Relaxed structures from a DFT study of B on O's site in In2O3 (Ia-3)

They can include metastable forms and reference structures, such as a clean host or a free molecule. Learned potentials proposed many of the starting structures, and made any amorphous part.

A periodic cell (BIn64O95, charge +3), relaxed in r2SCAN:
160
Lattice="-10.1568 -10.1568 0 -10.1568 0 -10.1568 0 -10.1568 -10.1568" pbc="T T T"
O -11.568 -11.49 -19.327
O -14.261 -13.804 -18.98
O -16.567 -16.203 -18.919
In -13.025 -15.225 -17.788
In -12.355 -10.168 -17.784
In -15.231 -12.698 -17.434
O -16.153 -18.891 -16.665
O -13.886 -11.127 -16.657
O -14.278 -16.656 -16.581
O -16.577 -14.295 -16.649
O -11.116 -11.513 -16.508
O -18.941 -16.686 -16.289
O -11.533 -8.726 -16.275
O -13.8 -13.893 -16.22
O -8.504 -9.633 -16.094
In -17.607 -17.958 -15.394
In -12.693 -17.42 -15.263
In -15.205 -15.205 -15.245
In -17.772 -13.044 -15.232
In -12.709 -12.374 -15.232
B -7.688 -10.514 -15.185
In -15.237 -10.165 -15.237
In -10.395 -10.028 -15.071
O -8.568 -11.36 -14.358
O -11.566 -13.902 -14.27
O -6.887 -9.618 -14.263
O -13.77 -8.84 -14.278
O -13.917 -18.907 -14.226
O -16.57 -16.664 -14.195
O -11.131 -16.675 -13.901
O -16.212 -13.856 -13.883
O -14.266 -11.596 -13.889
O -11.082 -6.536 -13.934
O -13.841 -16.14 -13.841
O -18.966 -14.288 -13.82
O -8.828 -14.226 -13.777
O -11.495 -11.199 -13.719
In -10.181 -12.745 -13.003
In -15.065 -17.595 -12.925
In -17.453 -15.225 -12.66
In -12.323 -15.229 -12.684
In -13.069 -10.173 -12.664
In -2.883 -10.167 -12.684
In -12.34 -5.083 -12.685
In -7.968 -10.171 -12.496
In -10.15 -17.784 -12.368
In -15.241 -12.714 -12.35
In -5.058 -12.691 -12.364
In -10.17 -7.641 -12.381
O -11.513 -19.339 -11.586
O -8.813 -16.198 -11.609
O -13.898 -14.288 -11.587
O -6.381 -11.102 -11.569
O -11.495 -9.222 -11.574
O -8.816 -6.067 -11.57
O -11.131 -13.821 -11.482
O -19.343 -11.582 -11.49
O -9.184 -11.625 -11.514
O -16.579 -11.137 -11.548
O -14.264 -8.732 -11.498
O -4.122 -8.736 -11.494
O -6.057 -6.489 -11.469
O -11.117 -3.656 -11.489
O -11.559 -6.437 -11.154
O -11.572 -16.586 -11.131
O -16.667 -13.893 -11.106
O -6.489 -13.876 -11.145
O -13.824 -11.52 -11.112
O -3.647 -11.493 -11.129
O -8.757 -8.806 -11.127
In -7.604 -17.422 -10.207
In -10.147 -15.232 -10.18
In -12.69 -13.053 -10.168
In -17.792 -12.355 -10.152
In -15.216 -10.167 -10.166
In -12.679 -7.962 -10.168
In -2.536 -7.957 -10.159
In -12.682 -2.876 -10.153
In -7.593 -12.377 -10.127
In -10.191 -10.185 -10.132
In -5.055 -10.167 -10.116
In -7.627 -7.263 -10.121
In -10.161 -5.071 -10.148
In -5.084 -5.073 -10.144
O -8.731 -13.898 -9.197
O -11.593 -11.521 -9.179
O -16.641 -8.798 -9.236
O -6.511 -8.821 -9.194
O -13.775 -6.401 -9.214
O -3.66 -6.428 -9.191
O -8.744 -3.704 -9.158
O -9.169 -16.648 -8.85
O -14.247 -13.823 -8.846
O -6.048 -11.584 -8.808
O -11.126 -8.74 -8.809
O -0.954 -8.731 -8.826
O -9.198 -6.497 -8.811
O -11.49 -14.289 -8.739
O -16.211 -11.587 -8.739
O -8.821 -11.141 -8.745
O -13.889 -9.195 -8.739
O -3.722 -9.178 -8.729
O -6.419 -6.038 -8.71
O -11.483 -4.085 -8.713
O -8.829 -0.905 -8.706
In -10.165 -12.717 -7.954
In -15.184 -7.581 -8.03
In -5.088 -7.625 -7.952
In -10.163 -2.505 -7.917
In -7.938 -15.216 -7.663
In -17.405 -10.111 -7.743
In -12.351 -10.166 -7.629
In -7.288 -10.16 -7.611
In -7.974 -5.076 -7.631
In -2.897 -5.076 -7.641
In -0.165 -7.44 -7.389
In -10.158 -7.628 -7.271
In -5.023 -2.595 -7.328
O -13.947 -11.167 -6.549
O -8.834 -9.19 -6.503
O -11.499 -6.063 -6.518
O -1.374 -5.969 -6.479
O -6.397 -4.045 -6.535
O -9.177 -13.854 -6.428
O -11.15 -11.596 -6.419
O -6.055 -8.743 -6.419
O -4.109 -6.5 -6.423
O -9.198 -3.66 -6.4
O -3.651 -3.74 -6.052
O -6.502 -11.515 -6.05
O -11.629 -8.844 -6.032
O -8.723 -6.406 -6.044
O -6.768 -1.18 -5.834
In -15.101 -10.11 -5.152
In -10.157 -15.218 -5.068
In -12.685 -12.377 -5.069
In -10.16 -10.165 -5.075
In -7.617 -7.964 -5.077
In -2.559 -7.254 -5.067
In -10.174 -5.104 -5.082
In -5.056 -5.093 -5.077
In -7.617 -3.057 -5.071
O -8.74 -11.514 -4.103
O -6.499 -6.407 -4.122
O -1.423 -3.747 -4.092
O -4.125 -1.387 -3.767
O -11.515 -11.128 -3.656
O -9.181 -8.744 -3.743
O -6.028 -3.665 -3.747
O -6.406 -9.19 -3.648
O -3.722 -6.054 -3.646
In -10.156 -12.697 -2.872
In -5.071 -7.626 -2.89
In -7.95 -10.162 -2.541
In -7.253 -5.086 -2.529
O -6.025 -6.494 -1.354
O -3.723 -4.093 -1.44
O -8.734 -8.815 -0.977
In -10.165 -10.157 -0.028
In -5.057 -5.061 -0.021

A periodic cell (BIn64O95, charge +5), relaxed in r2SCAN:
160
Lattice="-10.1568 -10.1568 0 -10.1568 0 -10.1568 0 -10.1568 -10.1568" pbc="T T T"
O -11.563 -11.478 -19.367
O -14.276 -13.793 -18.987
O -16.581 -16.201 -18.917
In -13.044 -15.218 -17.792
In -12.404 -10.188 -17.843
In -15.258 -12.694 -17.443
O -16.129 -18.927 -16.685
O -13.91 -11.115 -16.664
O -14.303 -16.661 -16.575
O -16.593 -14.295 -16.645
O -11.213 -11.633 -16.604
O -18.939 -16.686 -16.291
O -11.5 -8.773 -16.27
O -13.826 -13.894 -16.235
O -8.535 -9.533 -16.065
In -17.502 -17.88 -15.494
In -12.698 -17.408 -15.268
In -10.412 -10.24 -15.308
In -15.211 -15.189 -15.24
In -10.183 -15.224 -15.25
In -17.782 -13.034 -15.236
In -12.773 -12.392 -15.23
B -7.713 -10.409 -15.159
In -10.141 -5.077 -15.216
O -11.582 -13.865 -14.262
O -8.633 -11.225 -14.343
O -13.776 -8.838 -14.295
O -13.936 -18.898 -14.232
O -16.579 -16.639 -14.184
O -6.942 -9.51 -14.237
O -11.128 -16.643 -13.914
O -16.209 -13.829 -13.885
O -14.261 -11.576 -13.893
O -10.987 -6.659 -13.934
O -13.844 -16.13 -13.844
O -18.964 -14.291 -13.817
O -8.824 -14.156 -13.783
O -11.458 -11.127 -13.766
In -10.21 -12.726 -12.989
In -15.063 -17.584 -12.924
In -17.44 -15.185 -12.653
In -12.33 -15.22 -12.684
In -2.879 -10.163 -12.685
In -13.064 -10.144 -12.691
In -12.354 -5.056 -12.685
In -7.891 -10.235 -12.471
In -10.152 -17.766 -12.38
In -5.038 -12.709 -12.368
In -15.232 -12.695 -12.35
In -10.234 -7.5 -12.208
O -11.514 -19.322 -11.598
O -8.819 -16.178 -11.618
O -13.899 -14.27 -11.594
O -16.569 -11.118 -11.551
O -6.337 -11.137 -11.563
O -11.47 -9.175 -11.613
O -11.135 -13.806 -11.475
O -19.332 -11.572 -11.48
O -9.18 -11.606 -11.516
O -14.246 -8.715 -11.506
O -4.13 -8.732 -11.499
O -6.065 -6.468 -11.477
O -8.82 -6.007 -11.54
O -11.118 -3.642 -11.493
O -8.748 -8.755 -11.322
O -6.499 -13.877 -11.151
O -11.576 -16.573 -11.141
O -16.657 -13.872 -11.1
O -13.795 -11.494 -11.132
O -3.642 -11.484 -11.133
O -11.627 -6.36 -11.094
In -7.608 -17.412 -10.214
In -10.154 -15.231 -10.177
In -12.69 -13.044 -10.166
In -17.779 -12.334 -10.157
In -15.205 -10.159 -10.178
In -10.196 -10.175 -10.157
In -12.705 -7.953 -10.152
In -2.543 -7.942 -10.175
In -12.695 -2.868 -10.159
In -15.232 -15.218 -10.148
In -7.585 -12.391 -10.108
In -5.054 -10.161 -10.118
In -7.621 -7.238 -10.134
In -10.163 -5.021 -10.117
O -8.744 -13.888 -9.196
O -11.589 -11.507 -9.19
O -16.635 -8.791 -9.239
O -6.549 -8.817 -9.232
O -13.791 -6.389 -9.209
O -3.662 -6.424 -9.194
O -8.723 -3.69 -9.156
O -14.227 -13.825 -8.855
O -9.177 -16.648 -8.849
O -6.059 -11.567 -8.81
O -8.827 -11.116 -8.778
O -11.115 -8.726 -8.844
O -0.983 -8.73 -8.824
O -9.197 -6.49 -8.823
O -11.484 -14.288 -8.728
O -16.204 -11.585 -8.739
O -13.884 -9.193 -8.742
O -3.751 -9.162 -8.741
O -6.416 -6.024 -8.713
O -11.501 -4.074 -8.717
O -8.84 -0.879 -8.675
In -10.171 -12.707 -7.953
In -15.184 -7.573 -8.045
In -5.101 -7.61 -7.96
In -10.159 -2.526 -7.97
In -17.389 -10.115 -7.752
In -7.952 -15.201 -7.671
In -12.346 -10.163 -7.633
In -7.307 -10.143 -7.62
In -7.96 -5.064 -7.621
In -2.881 -5.09 -7.639
In -0.16 -7.455 -7.392
In -10.166 -7.61 -7.277
In -4.993 -2.604 -7.346
O -13.95 -11.171 -6.555
O -8.85 -9.17 -6.512
O -11.508 -6.044 -6.526
O -1.367 -6 -6.451
O -6.387 -4.012 -6.537
O -9.191 -13.855 -6.426
O -11.149 -11.588 -6.421
O -6.075 -8.729 -6.439
O -4.099 -6.509 -6.425
O -9.187 -3.62 -6.397
O -6.521 -11.506 -6.059
O -3.631 -3.748 -6.056
O -11.641 -8.834 -6.045
O -8.728 -6.376 -6.045
O -6.816 -1.109 -5.781
In -12.671 -12.386 -5.074
In -10.164 -10.152 -5.076
In -5.101 -10.15 -5.095
In -15.09 -10.121 -5.146
In -7.625 -7.944 -5.085
In -2.544 -7.28 -5.073
In -5.041 -5.089 -5.083
In -7.604 -3.023 -5.077
O -8.746 -11.506 -4.098
O -6.49 -6.39 -4.131
O -1.415 -3.781 -4.091
O -9.182 -8.731 -3.751
O -6.026 -3.652 -3.757
O -4.125 -1.387 -3.771
O -11.519 -11.14 -3.662
O -6.405 -9.172 -3.656
O -3.681 -6.062 -3.657
In -10.148 -12.688 -2.868
In -5.07 -7.615 -2.895
In -7.947 -10.147 -2.545
In -7.262 -5.074 -2.541
O -6.027 -6.489 -1.361
O -3.732 -4.093 -1.438
O -8.735 -8.801 -0.984
In -10.162 -10.136 -0.037
In -5.073 -5.057 -0.019

A periodic cell (BIn64O95, charge +4, atomic moments summing to 0.6 μB), relaxed in r2SCAN:
160
Lattice="-10.1568 -10.1568 0 -10.1568 0 -10.1568 0 -10.1568 -10.1568" pbc="T T T"
O -11.564 -11.485 -19.353
O -14.269 -13.799 -18.986
O -16.573 -16.203 -18.921
In -13.034 -15.224 -17.793
In -12.386 -10.184 -17.824
In -15.246 -12.698 -17.442
O -16.137 -18.912 -16.682
O -13.9 -11.124 -16.663
O -14.29 -16.661 -16.58
O -16.585 -14.296 -16.65
O -11.176 -11.59 -16.569
O -18.941 -16.685 -16.295
O -11.513 -8.756 -16.276
O -13.814 -13.898 -16.232
O -8.521 -9.573 -16.079
In -17.543 -17.911 -15.457
In -12.695 -17.415 -15.267
In -20.304 -15.226 -15.224
In -15.207 -15.197 -15.244
In -10.18 -15.243 -15.246
In -17.777 -13.039 -15.236
In -12.749 -12.391 -15.231
B -7.701 -10.454 -15.178
In -10.409 -10.17 -15.226
O -8.602 -11.281 -14.356
O -11.576 -13.884 -14.264
O -6.911 -9.554 -14.252
O -13.771 -8.842 -14.291
O -13.925 -18.902 -14.229
O -16.573 -16.648 -14.189
O -11.128 -16.66 -13.909
O -16.209 -13.841 -13.887
O -14.262 -11.586 -13.893
O -11.034 -6.602 -13.933
O -13.842 -16.136 -13.845
O -18.964 -14.291 -13.821
O -8.826 -14.184 -13.781
O -11.471 -11.161 -13.747
In -10.199 -12.74 -12.99
In -15.064 -17.591 -12.926
In -17.444 -15.202 -12.657
In -12.328 -15.228 -12.684
In -13.064 -10.157 -12.683
In -2.878 -10.167 -12.685
In -12.348 -5.07 -12.687
In -7.92 -10.207 -12.486
In -10.15 -17.776 -12.377
In -15.235 -12.705 -12.352
In -5.046 -12.703 -12.368
In -10.207 -7.552 -12.275
O -11.512 -19.331 -11.595
O -8.816 -16.187 -11.618
O -13.898 -14.279 -11.593
O -16.572 -11.127 -11.553
O -6.354 -11.123 -11.569
O -11.478 -9.194 -11.6
O -8.816 -6.031 -11.552
O -11.135 -13.816 -11.476
O -19.335 -11.578 -11.487
O -9.178 -11.615 -11.518
O -14.252 -8.723 -11.506
O -4.125 -8.736 -11.497
O -6.061 -6.477 -11.474
O -11.117 -3.649 -11.493
O -6.494 -13.878 -11.151
O -8.751 -8.777 -11.233
O -11.573 -16.58 -11.138
O -16.66 -13.881 -11.104
O -13.805 -11.506 -11.127
O -3.643 -11.489 -11.132
O -11.596 -6.394 -11.119
In -7.605 -17.417 -10.215
In -10.15 -15.234 -10.179
In -12.691 -13.049 -10.167
In -17.783 -12.344 -10.158
In -15.208 -10.164 -10.177
In -12.693 -7.959 -10.161
In -2.54 -7.949 -10.17
In -12.689 -2.874 -10.159
In -15.235 -15.224 -10.148
In -7.587 -12.386 -10.118
In -10.19 -10.178 -10.147
In -5.055 -10.165 -10.119
In -7.621 -7.248 -10.127
In -10.161 -5.042 -10.13
O -8.738 -13.893 -9.199
O -11.589 -11.513 -9.189
O -16.635 -8.795 -9.244
O -6.531 -8.819 -9.215
O -13.782 -6.396 -9.214
O -3.66 -6.427 -9.193
O -8.73 -3.696 -9.157
O -9.171 -16.65 -8.854
O -14.235 -13.824 -8.852
O -6.054 -11.576 -8.811
O -8.823 -11.128 -8.765
O -11.119 -8.732 -8.83
O -0.972 -8.733 -8.829
O -9.197 -6.492 -8.817
O -11.485 -14.289 -8.733
O -16.206 -11.586 -8.743
O -13.885 -9.195 -8.745
O -3.739 -9.171 -8.738
O -6.416 -6.029 -8.711
O -11.493 -4.082 -8.716
O -8.836 -0.891 -8.69
In -10.168 -12.712 -7.955
In -15.182 -7.578 -8.043
In -5.095 -7.617 -7.958
In -10.16 -2.521 -7.952
In -17.395 -10.111 -7.754
In -7.945 -15.208 -7.671
In -12.347 -10.165 -7.633
In -7.298 -10.151 -7.617
In -7.965 -5.069 -7.624
In -2.888 -5.085 -7.641
In -0.161 -7.45 -7.395
In -10.161 -7.619 -7.276
In -5.006 -2.6 -7.34
O -13.949 -11.169 -6.555
O -8.843 -9.179 -6.51
O -11.503 -6.055 -6.523
O -1.371 -5.989 -6.466
O -6.392 -4.022 -6.536
O -9.184 -13.854 -6.429
O -11.15 -11.594 -6.422
O -6.065 -8.736 -6.431
O -4.104 -6.506 -6.426
O -9.194 -3.639 -6.399
O -6.512 -11.51 -6.057
O -3.641 -3.745 -6.055
O -11.636 -8.841 -6.04
O -8.725 -6.39 -6.043
O -6.798 -1.137 -5.811
In -12.676 -12.384 -5.073
In -10.162 -10.159 -5.078
In -5.091 -10.158 -5.091
In -15.094 -10.115 -5.149
In -7.62 -7.953 -5.082
In -2.551 -7.271 -5.074
In -5.048 -5.09 -5.081
In -7.613 -3.034 -5.074
O -8.741 -11.51 -4.103
O -6.494 -6.398 -4.129
O -1.419 -3.768 -4.092
O -9.18 -8.738 -3.75
O -6.028 -3.657 -3.755
O -4.123 -1.389 -3.771
O -11.515 -11.136 -3.661
O -6.403 -9.18 -3.654
O -3.699 -6.06 -3.654
In -10.15 -12.693 -2.872
In -5.069 -7.62 -2.895
In -7.947 -10.155 -2.546
In -7.258 -5.079 -2.538
O -6.025 -6.491 -1.361
O -3.728 -4.095 -1.441
O -8.733 -8.808 -0.984
In -10.162 -10.146 -0.036
In -5.065 -5.06 -0.022

A periodic cell (BIn64O95, charge +3), relaxed in r2SCAN:
160
Lattice="-10.1568 -10.1568 0 -10.1568 0 -10.1568 0 -10.1568 -10.1568" pbc="T T T"
In -10.163 -10.156 -20.297
O -11.58 -11.516 -19.341
O -14.277 -13.824 -18.969
O -16.569 -16.202 -18.893
In -13.039 -15.25 -17.784
In -12.385 -10.194 -17.79
In -10.225 -7.671 -17.495
In -15.219 -12.677 -17.449
O -13.906 -11.132 -16.652
O -8.887 -9.177 -16.718
O -14.299 -16.646 -16.551
O -16.583 -14.265 -16.631
O -11.144 -11.599 -16.575
O -16.237 -18.909 -16.54
O -13.801 -13.879 -16.221
O -11.602 -8.828 -16.212
O -18.705 -16.482 -16.027
In -12.707 -17.444 -15.251
In -17.756 -12.989 -15.293
In -10.221 -10.197 -15.253
In -15.169 -15.158 -15.228
In -10.168 -15.24 -15.232
In -12.705 -12.357 -15.221
In -7.689 -8.31 -15.19
B -18.094 -15.921 -14.922
O -16.928 -16.48 -14.435
O -13.826 -18.966 -14.255
O -11.602 -13.907 -14.255
O -8.732 -11.429 -14.253
O -13.828 -8.825 -14.262
O -18.704 -14.889 -14.239
O -11.098 -6.477 -13.992
O -11.168 -16.676 -13.889
O -14.278 -11.588 -13.9
O -13.991 -16.212 -13.797
O -8.826 -14.25 -13.804
O -16.265 -13.815 -13.842
O -11.502 -11.132 -13.799
O -6.398 -9.16 -13.728
In -15.178 -17.811 -12.98
In -10.171 -12.709 -13.024
In -12.366 -15.245 -12.689
In -2.909 -10.155 -12.671
In -13.045 -10.148 -12.692
In -12.353 -5.1 -12.685
In -7.909 -10.234 -12.639
In -17.362 -15.135 -12.489
In -10.169 -17.795 -12.356
In -5.064 -12.73 -12.354
In -10.145 -7.588 -12.441
In -15.217 -12.658 -12.332
O -11.502 -19.363 -11.583
O -8.833 -16.218 -11.551
O -13.903 -14.267 -11.589
O -6.384 -11.16 -11.568
O -16.583 -11.122 -11.557
O -11.473 -9.161 -11.634
O -6.035 -6.495 -11.553
O -8.803 -5.984 -11.593
O -11.137 -13.819 -11.487
O -19.34 -11.57 -11.465
O -9.184 -11.592 -11.493
O -4.109 -8.754 -11.459
O -14.259 -8.725 -11.495
O -11.118 -3.662 -11.497
O -8.727 -8.782 -11.275
O -11.542 -6.43 -11.17
O -11.595 -16.59 -11.121
O -6.498 -13.913 -11.122
O -13.804 -11.483 -11.121
O -3.647 -11.518 -11.123
O -16.603 -13.843 -11.031
In -7.618 -17.44 -10.151
In -10.184 -15.249 -10.151
In -12.692 -13.029 -10.162
In -7.605 -12.366 -10.16
In -10.164 -10.137 -10.193
In -12.687 -7.951 -10.171
In -2.548 -7.973 -10.156
In -7.628 -7.283 -10.168
In -15.225 -5.099 -10.171
In -15.196 -15.237 -10.129
In -17.771 -12.328 -10.105
In -5.069 -10.187 -10.13
In -15.224 -10.14 -10.146
In -10.16 -5.088 -10.134
In -12.708 -2.897 -10.135
O -8.754 -13.88 -9.221
O -11.586 -11.477 -9.21
O -16.658 -8.807 -9.166
O -6.523 -8.823 -9.222
O -13.803 -6.425 -9.185
O -3.656 -6.433 -9.19
O -8.729 -3.74 -9.184
O -14.257 -13.796 -8.812
O -16.188 -11.572 -8.801
O -6.061 -11.589 -8.808
O -8.818 -11.104 -8.766
O -1.007 -8.759 -8.84
O -11.116 -8.726 -8.845
O -9.179 -6.521 -8.827
O -6.421 -6.052 -8.765
O -9.171 -16.64 -8.714
O -11.497 -14.264 -8.718
O -13.897 -9.168 -8.721
O -3.756 -9.194 -8.72
O -11.5 -4.123 -8.734
O -8.826 -0.967 -8.708
In -10.17 -12.658 -8.007
In -5.093 -7.624 -7.963
In -10.159 -2.557 -7.952
In -15.241 -7.615 -7.941
In -7.92 -15.151 -7.718
In -17.419 -10.172 -7.642
In -12.354 -10.146 -7.639
In -7.289 -10.137 -7.637
In -7.954 -5.085 -7.615
In -2.912 -5.076 -7.646
In -10.162 -7.622 -7.28
In -5.079 -2.546 -7.268
O -1.339 -6.104 -6.59
O -9.201 -13.806 -6.458
O -13.902 -11.126 -6.523
O -8.825 -9.204 -6.492
O -11.511 -6.057 -6.5
O -6.407 -4.106 -6.508
O -11.126 -11.594 -6.423
O -6.063 -8.728 -6.43
O -4.107 -6.497 -6.429
O -9.184 -3.656 -6.408
O -6.512 -11.475 -6.063
O -11.596 -8.826 -6.063
O -8.745 -6.427 -6.048
O -3.612 -3.754 -6.029
O -6.521 -1.324 -6.025
In -10.423 -15.088 -5.257
In -12.72 -12.315 -5.1
In -15.206 -10.173 -5.085
In -10.161 -10.165 -5.102
In -5.085 -10.147 -5.085
In -7.625 -7.963 -5.075
In -2.582 -7.306 -5.09
In -5.083 -5.082 -5.073
In -7.618 -2.885 -5.074
O -6.505 -6.427 -4.103
O -1.384 -3.657 -4.054
O -8.799 -11.675 -4.04
O -11.544 -11.055 -3.684
O -6.435 -9.207 -3.658
O -9.194 -8.795 -3.73
O -3.721 -6.053 -3.661
O -6.054 -3.661 -3.737
O -4.112 -1.425 -3.733
In -5.093 -7.624 -2.876
In -10.33 -12.524 -2.772
In -7.953 -10.161 -2.518
In -7.29 -5.087 -2.531
O -3.719 -4.125 -1.421
O -6.059 -6.515 -1.339
O -8.741 -8.818 -0.952

A periodic cell (BIn32O47, charge +3), relaxed in r2SCAN:
80
Lattice="0 0 -10.1568 0 10.1568 0 10.1568 0 0" pbc="T T T"
O 1.422 6.479 -9.282
O 3.679 1.327 -9.226
O 6.524 3.742 -9.25
O 8.751 8.813 -9.222
O 9.198 1.433 -8.905
O 6.038 6.506 -8.855
O 6.457 0.965 -8.76
O 3.78 4.1 -8.791
O 8.827 6.03 -8.758
O 4.121 8.735 -8.825
O 1.048 3.732 -8.736
O 1.341 9.231 -8.718
In 5.12 2.53 -8.044
In 0.008 7.617 -8.04
In 2.336 5.248 -7.823
In 7.235 5.097 -7.682
In 7.978 10.122 -7.672
In 2.906 10.134 -7.648
In 10.033 2.622 -7.432
In 5.113 7.624 -7.305
O 4.205 1.343 -6.507
O 6.021 3.653 -6.476
O 8.776 4.138 -6.517
O 3.769 6.031 -6.525
O 1.051 6.454 -6.527
O 9.195 8.647 -6.466
O 6.455 9.186 -6.531
O 8.887 1.338 -6.095
O 6.532 6.416 -6.078
O 3.666 8.8 -6.062
O 1.045 3.368 -5.598
In 2.843 2.151 -5.179
In 7.535 2.806 -5.215
In 10.025 5.333 -5.232
In 0.067 10.013 -5.202
In 5.145 5.101 -5.091
In 2.589 7.262 -5.091
In 7.607 7.966 -5.102
In 5.116 10.081 -5.086
B 0.378 2.806 -4.51
O 6.513 1.309 -4.158
O 3.723 3.736 -4.173
O 8.683 6.41 -4.074
O 1.485 8.864 -4.102
O 0.901 1.683 -3.908
O 9.463 3.447 -3.921
O 4.127 6.477 -3.756
O 3.745 0.95 -3.665
O 6.571 4.064 -3.709
O 1.31 6.045 -3.737
O 6.079 8.702 -3.75
O 8.876 9.194 -3.719
In 5.139 2.538 -2.889
In 0.021 7.632 -2.871
In 2.876 5.079 -2.575
In 7.304 10.125 -2.573
In 7.913 5.148 -2.506
In 2.309 10.086 -2.511
In 5.094 7.605 -2.214
In 10.155 2.515 -1.964
O 8.837 0.946 -1.446
O 6.074 1.399 -1.384
O 4.12 3.655 -1.407
O 1.349 4.1 -1.398
O 6.403 6.063 -1.438
O 9.188 6.521 -1.359
O 1.016 8.731 -1.357
O 3.81 9.166 -1.425
O 1.487 1.303 -1.046
O 8.711 3.768 -1.043
O 3.644 6.406 -1.005
O 6.539 8.812 -1.002
In 7.587 2.184 -0.054
In 5.088 5.081 -0.058
In 2.603 2.865 -0.032
In 0.007 5.122 -0.031
In 7.61 7.288 -0.008
In 2.594 7.98 -0.028
In 0.017 10.114 -0.034
In 5.132 10.133 -0.011

A periodic cell (BIn32O47, charge +5), relaxed in r2SCAN:
80
Lattice="0 0 -10.1568 0 10.1568 0 10.1568 0 0" pbc="T T T"
In 0.063 0.013 -10.055
In 5.053 0.024 -10.092
In 7.554 2.296 -10.132
In 2.583 2.931 -10.114
In 5.04 5.145 -10.115
In 10.146 5.144 -10.121
In 7.581 7.312 -10.096
In 2.552 7.984 -10.113
O 3.64 1.372 -9.183
O 6.519 3.822 -9.192
O 1.406 6.463 -9.19
O 8.737 8.855 -9.181
O 9.169 1.506 -8.942
O 0.944 3.695 -8.818
O 6.043 6.539 -8.789
O 4.09 8.759 -8.801
O 6.414 1.029 -8.742
O 3.73 4.147 -8.716
O 8.808 6.038 -8.693
O 1.334 9.227 -8.653
In 5.073 2.586 -8.008
In 10.139 7.633 -7.99
In 7.892 10.154 -7.662
In 2.915 0.034 -7.62
In 7.262 5.113 -7.592
In 2.217 5.154 -7.636
In 10.131 2.601 -7.288
In 5.048 7.633 -7.279
O 1.406 1.099 -6.467
O 4.18 1.445 -6.455
O 6.003 3.684 -6.455
O 3.746 6.07 -6.485
O 6.386 9.203 -6.499
O 1.012 6.621 -6.449
O 9.117 8.678 -6.399
O 8.784 4.104 -6.291
O 8.749 1.31 -6.122
O 1.386 3.815 -6.013
O 6.508 6.418 -6.043
O 3.613 8.853 -6.039
In 0.137 10.037 -5.371
In 2.717 2.371 -5.253
In 7.438 2.737 -5.249
In 0.009 5.289 -5.215
In 5.121 5.134 -5.076
In 2.579 7.296 -5.07
In 7.551 7.955 -5.121
In 5.005 10.139 -5.092
O 6.385 1.313 -4.094
O 3.752 3.798 -4.111
O 8.755 6.485 -4.063
O 1.379 8.843 -4.097
O 6.051 8.69 -3.751
O 3.542 1.076 -3.705
O 6.637 4.05 -3.707
O 1.329 6.016 -3.676
O 4.119 6.529 -3.729
O 0.207 1.191 -3.514
O 8.889 9.419 -3.485
B 9.417 0.383 -2.885
In 5.068 2.597 -2.855
In 0.09 7.548 -2.802
In 2.926 5.123 -2.54
In 7.843 5.243 -2.501
In 2.25 10.111 -2.511
In 6.941 10.122 -2.483
In 5.03 7.615 -2.158
In 0.151 2.655 -1.949
O 8.891 0.81 -1.671
O 1.363 4.212 -1.393
O 6.361 6.099 -1.383
O 3.77 9.223 -1.416
O 6.061 1.49 -1.306
O 4.109 3.696 -1.334
O 9.151 6.516 -1.306
O 0.962 8.786 -1.321
O 8.703 3.706 -1.193
O 1.46 1.358 -0.976
O 3.612 6.449 -0.956
O 6.448 8.829 -0.91

A periodic cell (BIn32O47, charge +4, atomic moments summing to 0.6 μB), relaxed in r2SCAN:
80
Lattice="0 0 -10.1568 0 10.1568 0 10.1568 0 0" pbc="T T T"
In 7.584 7.29 -10.147
O 1.392 6.5 -9.271
O 3.661 1.325 -9.239
O 6.504 3.741 -9.233
O 8.737 8.815 -9.207
O 9.164 1.431 -8.899
O 3.747 4.099 -8.785
O 6.016 6.505 -8.843
O 4.122 8.706 -8.849
O 6.426 0.97 -8.741
O 1.025 3.737 -8.742
O 8.806 6.022 -8.74
O 1.312 9.266 -8.678
In 5.083 2.536 -8.04
In 10.133 7.617 -8.018
In 2.317 5.261 -7.824
In 7.197 5.104 -7.673
In 2.951 10.096 -7.708
In 7.949 10.118 -7.666
In 9.921 2.706 -7.481
In 5.094 7.619 -7.297
O 4.066 1.36 -6.51
O 5.976 3.641 -6.459
O 8.726 4.158 -6.483
O 3.746 6.039 -6.516
O 1.02 6.44 -6.516
O 6.419 9.198 -6.514
O 9.156 8.655 -6.439
O 8.917 1.352 -6.085
O 6.504 6.419 -6.07
O 3.626 8.815 -6.076
O 1.018 3.282 -5.67
In 7.503 2.812 -5.201
In 10.013 5.319 -5.205
In 2.855 2.228 -5.111
In 5.127 5.124 -5.072
In 2.559 7.268 -5.091
In 7.556 7.949 -5.073
In 10.097 9.986 -5.103
In 5.07 10.09 -5.08
B 0.339 2.726 -4.584
O 6.485 1.312 -4.163
O 3.714 3.788 -4.13
O 8.661 6.395 -4.062
O 1.441 8.88 -4.115
O 0.89 1.611 -3.98
O 9.475 3.399 -3.946
O 3.728 0.975 -3.651
O 6.553 4.07 -3.699
O 1.287 6.048 -3.728
O 4.094 6.505 -3.749
O 6.031 8.717 -3.743
O 8.809 9.151 -3.66
In 5.135 2.559 -2.862
In 10.151 7.612 -2.845
In 7.259 10.128 -2.553
In 2.857 5.106 -2.549
In 7.877 5.158 -2.485
In 2.287 10.087 -2.512
In 5.068 7.612 -2.2
In 10.133 2.526 -1.983
O 8.816 0.956 -1.454
O 6.055 1.405 -1.374
O 4.099 3.663 -1.391
O 1.322 4.106 -1.403
O 6.372 6.07 -1.423
O 0.995 8.735 -1.351
O 3.783 9.175 -1.421
O 9.158 6.525 -1.34
O 1.457 1.311 -1.06
O 8.692 3.771 -1.044
O 3.622 6.41 -0.989
O 6.519 8.814 -0.99
In 7.562 2.193 -0.055
In 2.578 2.868 -0.04
In 5.065 5.084 -0.043
In 10.141 5.133 -0.031
In 2.569 7.98 -0.035
In 5.12 10.134 -0.017
In 10.145 10.12 -0.037
